Relaxed structures: Ba2MgAg3Zn4

One point defect at a time was put into Ba2MgAg3Zn4: Ba vacancy; Ag interstitial. The perfect cell has 30 atoms. Its lattice was held, and the atoms relaxed.

Ba2MgAg3Zn4 (P-4m2), relaxed in r2SCAN:
{"group": "P-4m2", "cell": {"a": 4.535, "c": 11.565}, "sites": [["Ag", "1b", 0.5, 0.5, 0], ["Ag", "2g", 0, 0.5, 0.3774], ["Ba", "2g", 0, 0.5, 0.7399], ["Mg", "1a", 0, 0, 0], ["Zn", "1c", 0.5, 0.5, 0.5], ["Zn", "1d", 0, 0, 0.5], ["Zn", "2g", 0, 0.5, 0.1384]]}

Ba2MgAg3Zn4 (P-4m2), relaxed in PBEsol:
{"group": "P-4m2", "cell": {"a": 4.466, "c": 11.451}, "sites": [["Ag", "1b", 0.5, 0.5, 0], ["Ag", "2g", 0, 0.5, 0.3757], ["Ba", "2g", 0, 0.5, 0.7388], ["Mg", "1a", 0, 0, 0], ["Zn", "1c", 0.5, 0.5, 0.5], ["Zn", "1d", 0, 0, 0.5], ["Zn", "2g", 0, 0.5, 0.1404]]}

A neutral Ag interstitial in Ba2MgAg3Zn4 (P-4m2), 30-atom cell, relaxed in r2SCAN:
31
Lattice="4.5347 4.5347 0 -4.5347 9.0694 0 0 0 11.5651" pbc="T T T"
Ag -2.244 6.756 0.118
Zn 2.161 4.743 1.513
Zn -2.554 8.758 2.015
Zn -2.015 4.772 2.088
Ba -0.247 11.19 2.772
Ba 0.011 2.302 3.05
Ba 0.033 7.019 3.246
Ag 2.296 4.547 4.071
Ag -2.436 9.168 4.603
Ag -2.17 4.534 4.695
Zn -2.727 6.867 5.732
Zn 2.389 2.489 5.769
Zn 4.28 4.387 5.791
Zn 0.281 4.588 5.772
Zn 2.257 6.589 5.773
Zn -0.079 9.476 5.773
Ag -0.173 6.988 6.886
Ag 0.028 2.26 7.006
Ag -0.158 11.442 7.59
Ba -2.232 4.577 8.27
Ba -2.412 9.125 8.344
Ba 2.131 4.722 8.609
Zn -0.057 2.382 9.762
Zn -0.154 7.007 9.895
Zn -0.042 11.246 10.217
Ag 1.966 2.787 11.403
Ag 2.463 6.673 11.41
Ag -1.486 9.386 11.39
Mg 0.08 0.125 11.531
Mg -0.225 4.686 11.535
Mg 1.034 8.864 11.54

A neutral Ag interstitial in Ba2MgAg3Zn4 (P-4m2), 30-atom cell, relaxed in PBEsol:
31
Lattice="4.4663 4.4663 0 -4.4663 8.9326 0 0 0 11.4509" pbc="T T T"
Mg 0.948 8.694 0.023
Ag -2.209 6.635 0.104
Zn 2.117 4.706 1.543
Zn -2.477 8.586 1.994
Zn -1.976 4.731 2.07
Ba -0.248 11.022 2.777
Ba 0.026 2.269 3.02
Ba 0.042 6.913 3.249
Ag 2.263 4.489 4.052
Ag -2.394 9.029 4.54
Ag -2.129 4.459 4.638
Zn 2.346 2.446 5.713
Zn 4.227 4.332 5.738
Zn 0.261 4.53 5.727
Zn 2.211 6.515 5.729
Zn -2.642 6.755 5.691
Zn -0.063 9.29 5.727
Ag -0.172 6.871 6.896
Ag 0.025 2.235 6.957
Ag -0.145 11.258 7.5
Ba -2.209 4.491 8.216
Ba -2.388 8.994 8.226
Ba 2.11 4.652 8.488
Zn -0.025 2.346 9.652
Zn -0.186 6.909 9.728
Zn -0.027 11.054 10.087
Ag -1.542 9.259 11.222
Ag 1.99 2.821 11.272
Ag 2.414 6.552 11.26
Mg 0.06 0.108 11.417
Mg -0.205 4.631 11.409
